Relaxed structures: PtAgCu3

Films of PtAgCu3 with (11-20) faces were cut to different thicknesses. Each has the bulk's composition, and bare surfaces. The in-plane lattice was held at the bulk's, and all atoms relaxed.

The (11-20) surface of PtAgCu3 (R3m), 4.1 Å film, relaxed in PBE:
15
Lattice="10.953 -0.0001 0 -0.6827 4.6868 0 0 0 15.7346" pbc="T T F"
Ag 10.523 2.372 6.36
Cu 4.28 1.421 6.649
Pt 1.721 4.311 6.55
Cu 8.529 0.39 6.662
Cu 6.098 3.229 6.676
Ag 10.867 0.032 7.867
Cu 6.405 0.904 7.867
Pt 2.017 1.968 7.867
Cu 8.263 2.714 7.867
Cu 3.944 3.744 7.867
Cu 8.529 0.39 9.072
Cu 4.28 1.421 9.086
Cu 6.098 3.229 9.058
Pt 1.721 4.311 9.184
Ag 10.523 2.372 9.374

The (11-20) surface of PtAgCu3 (R3m), 5.5 Å film, relaxed in PBE:
20
Lattice="10.953 -0.0001 0 -0.6827 4.6868 0 0 0 17.1019" pbc="T T F"
Ag 10.567 2.321 6.331
Pt 1.725 4.319 6.529
Cu 4.266 1.452 6.743
Cu 8.526 0.382 6.796
Cu 6.081 3.241 6.812
Cu 6.4 0.917 7.847
Pt 2.016 1.973 7.831
Cu 8.265 2.707 7.815
Cu 3.917 3.805 7.816
Ag 10.2 4.66 7.765
Cu 8.607 0.364 9.287
Cu 4.258 1.462 9.286
Ag 10.541 2.317 9.337
Cu 6.059 3.26 9.255
Pt 1.675 4.316 9.271
Cu 6.422 0.898 10.29
Cu 8.185 2.726 10.306
Cu 3.925 3.795 10.358
Pt 2.066 1.975 10.573
Ag 10.226 4.664 10.771

The (11-20) surface of PtAgCu3 (R3m), 6.8 Å film, relaxed in PBE:
25
Lattice="10.953 -0.0001 0 -0.6827 4.6868 0 0 0 18.4692" pbc="T T F"
Ag 10.535 2.339 6.285
Pt 1.756 4.299 6.598
Cu 4.311 1.423 6.741
Cu 8.477 0.422 6.763
Cu 6.099 3.238 6.803
Ag 10.167 4.676 7.713
Pt 2.024 1.95 7.796
Cu 6.404 0.922 7.943
Cu 8.242 2.729 7.884
Cu 3.96 3.769 7.894
Cu 8.57 0.386 9.235
Cu 4.261 1.48 9.235
Ag 10.517 2.323 9.235
Cu 6.093 3.259 9.235
Pt 1.688 4.288 9.235
Cu 6.404 0.922 10.526
Cu 8.242 2.729 10.585
Cu 3.96 3.769 10.575
Pt 2.024 1.95 10.673
Ag 10.167 4.676 10.757
Cu 8.477 0.422 11.706
Cu 4.311 1.423 11.728
Cu 6.099 3.238 11.666
Pt 1.756 4.299 11.871
Ag 10.535 2.339 12.184

The (11-20) surface of PtAgCu3 (R3m), 8.2 Å film, relaxed in PBE:
30
Lattice="10.953 -0.0001 0 -0.6827 4.6868 0 0 0 19.8364" pbc="T T F"
Ag 10.588 2.317 6.245
Pt 1.778 4.296 6.543
Cu 8.48 0.445 6.816
Cu 4.31 1.433 6.767
Cu 6.087 3.255 6.852
Ag 10.187 4.651 7.658
Pt 2.036 1.948 7.839
Cu 8.234 2.751 7.901
Cu 3.947 3.778 7.903
Cu 6.396 0.931 7.989
Ag 10.504 2.294 9.187
Pt 1.679 4.286 9.208
Cu 8.553 0.377 9.299
Cu 4.267 1.472 9.299
Cu 6.071 3.261 9.301
Cu 6.412 0.917 10.536
Cu 8.211 2.72 10.538
Cu 3.926 3.815 10.538
Pt 2.02 1.943 10.628
Ag 10.163 4.637 10.65
Cu 6.055 3.275 11.847
Cu 8.575 0.407 11.936
Cu 4.289 1.435 11.933
Pt 1.694 4.291 11.998
Ag 10.529 2.307 12.179
Cu 6.428 0.911 12.985
Cu 8.139 2.789 13.02
Cu 3.968 3.776 13.069
Pt 2.119 1.953 13.294
Ag 10.246 4.66 13.592
